Relaxed structures: Zn2Ti3O8

Films of Zn2Ti3O8 with (0001) faces were cut to different thicknesses. Each has the bulk's composition, and bare surfaces. Indices refer to the conventional cell of the ordered crystal (R-3m). The in-plane lattice was held at the bulk's, and all atoms relaxed.

The (0001) surface of Zn2Ti3O8 (R-3m), 4.7 Å film, relaxed in PBEsol (Quantum ESPRESSO):
13
Lattice="5.9457 0 0 -2.9729 5.1491 0 0 0 16.236" pbc="T T F"
Zn 2.973 1.716 6.709
O 1.383 0.799 7.073
O 4.562 0.799 7.073
O 0 3.433 7.148
O 2.973 3.552 7.073
Ti 0 1.716 8.118
Ti -1.486 4.291 8.118
Ti 1.486 4.291 8.118
O 0 0 9.088
O -1.383 2.634 9.163
O 1.383 2.634 9.163
O 0 5.03 9.163
Zn 2.973 1.716 9.526

The (0001) surface of Zn2Ti3O8 (R-3m), 9.4 Å film, relaxed in PBEsol (Quantum ESPRESSO):
26
Lattice="5.9457 0 0 -2.9729 5.1491 0 0 0 20.9393" pbc="T T F"
Zn 2.973 1.716 6.866
O 1.35 0.779 7.033
O 4.596 0.779 7.033
O 2.973 3.591 7.033
O 0 3.433 7.084
Ti 0 1.743 8.051
Ti -1.463 4.278 8.051
Ti 1.463 4.278 8.051
O -1.424 2.611 9.051
O 1.424 2.611 9.051
O 0 5.077 9.051
O 0 0 9.152
Zn 2.973 1.716 9.841
Zn 0 0 11.099
O 2.973 1.716 11.787
O 0 1.789 11.888
O -1.424 4.255 11.888
O 1.424 4.255 11.888
Ti -1.463 2.588 12.888
Ti 1.463 2.588 12.888
Ti 0 5.122 12.888
O 1.623 0.937 13.907
O 4.322 0.937 13.907
O 2.973 3.275 13.907
O 0 3.433 13.855
Zn 0 0 14.074

The (0001) surface of Zn2Ti3O8 (R-3m), 14.1 Å film, relaxed in PBEsol (Quantum ESPRESSO):
39
Lattice="5.9457 0 0 -2.9729 5.1491 0 0 0 25.6427" pbc="T T F"
Zn 2.973 1.716 6.839
O 1.351 0.78 7.03
O 4.594 0.78 7.03
O 2.973 3.589 7.03
O 0 3.433 7.083
Ti 0 1.741 8.051
Ti -1.465 4.279 8.051
Ti 1.465 4.279 8.051
O -1.42 2.613 9.047
O 1.42 2.613 9.047
O 0 5.072 9.047
O 0 0 9.16
Zn 2.973 1.716 9.786
Zn 0 0 11.152
O 2.973 1.716 11.745
O 0 1.833 11.831
O -1.385 4.233 11.831
O 1.385 4.233 11.831
Ti 2.973 0 12.821
Ti -1.486 2.575 12.821
Ti 1.486 2.575 12.821
O 1.588 0.917 13.811
O 4.358 0.917 13.811
O 2.973 3.316 13.811
O 0 3.433 13.898
Zn 0 0 14.49
Zn 0 3.433 15.856
O 0 0 16.482
O 2.973 0.077 16.595
O 1.553 2.536 16.595
O 4.393 2.536 16.595
Ti 1.508 0.87 17.592
Ti 4.438 0.87 17.592
Ti 2.973 3.408 17.592
O 0 1.561 18.613
O 2.973 1.716 18.56
O -1.621 4.369 18.613
O 1.621 4.369 18.613
Zn 0 3.433 18.804
